Crystal record: Ag4V2O7 (P-3m1)

Ag4V2O7 was built from Tl4V2O7 (P-3m1) by replacing Tl by Ag.

Structure relaxed by PBE in a DFT program. Also run on that structure: the hybrid HSE06. Relaxed separately: the machine-learned potential PET-MAD-S 1.6 and r2SCAN.

Computing times, on virtual CPUs of a shared Intel Xeon (Granite Rapids) server
Method | k-points | One run
PBE | 6×6×4 | 72 s on 1 CPU
r2SCAN | 6×6×4 | 58 s on 1 CPU
HSE06 | 3×3×2 | 1.7 min on 2 CPUs
PET-MAD-S 1.6 | n/a | under 1 s on 1 CPU
One run is the wall time to compute the 13-atom cell from scratch, at fixed geometry with those k-points, plus any analysis of its bands, orbitals and charges, which differs between methods.

A machine-learned potential finds that this structure, once disturbed, distorts and gains at least 170 meV per atom.

Trigonal, P-3m1 (No. 164), with a = 5.827 Å, c = 7.646 Å
O 6i (0.3191, 0.1595, 0.192), 1b (0, 0, 1/2)
V 2c (0, 0, 0.264)
Ag 2d (1/3, 2/3, 0.027), 2d (2/3, 1/3, 0.386)

V has 4 O at 1.70 to 1.80 Å; Ag has 3 O at 2.30 to 2.43 Å.

Band gap (eV): PBE gives 0.63, HSE06 gives 2.07, r2SCAN gives 0.45
Formation energy (eV/atom): PBE gives −1.150, r2SCAN gives −1.290
Volume per atom (Å³): PBE gives 17.30, PET-MAD-S 1.6 gives 15.30, r2SCAN gives 15.55
Harmonic-mean electron mass (m_e): PBE gives 0.572, r2SCAN gives 0.494
Harmonic-mean hole mass (m_e): PBE gives 1.87, r2SCAN gives 1.75
Highest TO phonon at Γ (cm⁻¹): PBE gives 867, PET-MAD-S 1.6 gives 913

In PBE the gap is direct; the valence edge is mainly O p and Ag d.

At 0 K, PBE finds it unstable, with imaginary vibration at the zone centre (down to 147i cm⁻¹).